Relaxed structures: ScNi2Sb

Films of ScNi2Sb with (10-10) faces were cut to different thicknesses. Each has the bulk's composition, and bare surfaces. Indices refer to the conventional cell of the ordered crystal (P63/mmc). The in-plane lattice was held at the bulk's, and all atoms relaxed.

ScNi2Sb (P63/mmc), relaxed in r2SCAN+rVV10:
{"group": "P6_3/mmc", "cell": {"a": 4.183, "c": 8.188}, "sites": [["Ni", "4f", "1/3", "2/3", 0.5911], ["Sb", "2a", 0, 0, 0], ["Sc", "2c", "1/3", "2/3", 0.25]]}

The (10-10) surface of ScNi2Sb (P63/mmc), 3.6 Å film, relaxed in r2SCAN:
8
Lattice="4.1942 0 0 0 8.2344 0 0 0 15.4154" pbc="T T F"
Ni 0 4.989 6.606
Ni 0 7.363 6.606
Sc 0 2.059 6.787
Sb 2.097 0 7.708
Sb 2.097 4.117 7.708
Sc 0 6.176 8.628
Ni 0 0.872 8.81
Ni 0 3.246 8.81

The (10-10) surface of ScNi2Sb (P63/mmc), 3.6 Å film, relaxed in PBEsol:
8
Lattice="4.1836 0 0 0 8.1165 0 0 0 15.4154" pbc="T T F"
Ni 0 4.909 6.602
Ni 0 7.266 6.602
Sc 0 2.029 6.777
Sb 2.092 0 7.708
Sb 2.092 4.058 7.708
Sc 0 6.087 8.639
Ni 0 0.851 8.814
Ni 0 3.208 8.814

The (10-10) surface of ScNi2Sb (P63/mmc), 3.6 Å film, relaxed in r2SCAN+rVV10:
8
Lattice="4.1832 0 0 0 8.1883 0 0 0 15.4154" pbc="T T F"
Ni 0 4.959 6.603
Ni 0 7.323 6.603
Sc 0 2.047 6.779
Sb 2.092 0 7.708
Sb 2.092 4.094 7.708
Sc 0 6.141 8.637
Ni 0 0.865 8.812
Ni 0 3.229 8.812

The (10-10) surface of ScNi2Sb (P63/mmc), 7.2 Å film, relaxed in r2SCAN:
16
Lattice="4.1942 0 0 0 8.2344 0 0 0 19.0386" pbc="T T F"
Ni 0 5.01 6.746
Ni 0 7.341 6.746
Sc 0 2.059 6.879
Sb 2.097 0.022 7.529
Sb 2.097 4.095 7.529
Ni 0 0.696 9.005
Ni 0 3.422 9.005
Sc 0 6.176 9.048
Sc 2.097 2.059 9.99
Ni 2.097 4.813 10.034
Ni 2.097 7.539 10.034
Sb 0 4.139 11.51
Sb 0 8.212 11.51
Sc 2.097 6.176 12.16
Ni 2.097 0.893 12.293
Ni 2.097 3.224 12.293

The (10-10) surface of ScNi2Sb (P63/mmc), 7.2 Å film, relaxed in PBEsol:
16
Lattice="4.1836 0 0 0 8.1165 0 0 0 19.0386" pbc="T T F"
Ni 0 4.922 6.739
Ni 0 7.253 6.739
Sc 0 2.029 6.866
Sb 2.092 0.022 7.549
Sb 2.092 4.036 7.549
Ni 0 0.696 9.008
Ni 0 3.362 9.008
Sc 0 6.087 9.033
Sc 2.092 2.029 10.006
Ni 2.092 4.754 10.031
Ni 2.092 7.421 10.031
Sb 0 4.08 11.489
Sb 0 8.095 11.489
Sc 2.092 6.087 12.173
Ni 2.092 0.864 12.3
Ni 2.092 3.194 12.3

The (10-10) surface of ScNi2Sb (P63/mmc), 7.2 Å film, relaxed in r2SCAN+rVV10:
16
Lattice="4.1832 0 0 0 8.1883 0 0 0 19.0386" pbc="T T F"
Ni 0 4.978 6.741
Ni 0 7.304 6.741
Sc 0 2.047 6.867
Sb 2.092 0.02 7.54
Sb 2.092 4.074 7.54
Ni 0 0.696 9.005
Ni 0 3.398 9.005
Sc 0 6.141 9.045
Sc 2.092 2.047 9.994
Ni 2.092 4.79 10.034
Ni 2.092 7.493 10.034
Sb 0 4.114 11.499
Sb 0 8.168 11.499
Sc 2.092 6.141 12.172
Ni 2.092 0.884 12.298
Ni 2.092 3.21 12.298

The (10-10) surface of ScNi2Sb (P63/mmc), 10.9 Å film, relaxed in r2SCAN+rVV10:
24
Lattice="4.1832 0 0 0 8.1883 0 0 0 22.6617" pbc="T T F"
Ni 0 4.97 6.724
Ni 0 7.312 6.724
Sc 0 2.047 6.786
Sb 2.092 0.02 7.573
Sb 2.092 4.074 7.573
Ni 0 0.747 8.942
Ni 0 3.347 8.942
Sc 0 6.141 8.984
Sc 2.092 2.047 10.1
Ni 2.092 4.799 10.077
Ni 2.092 7.483 10.077
Sb 0 0 11.331
Sb 0 4.094 11.331
Ni 2.092 0.705 12.585
Ni 2.092 3.389 12.585
Sc 2.092 6.141 12.561
Sc 0 2.047 13.678
Ni 0 4.841 13.719
Ni 0 7.441 13.719
Sb 2.092 4.114 15.089
Sb 2.092 8.168 15.089
Ni 0 0.876 15.937
Ni 0 3.218 15.937
Sc 0 6.141 15.876
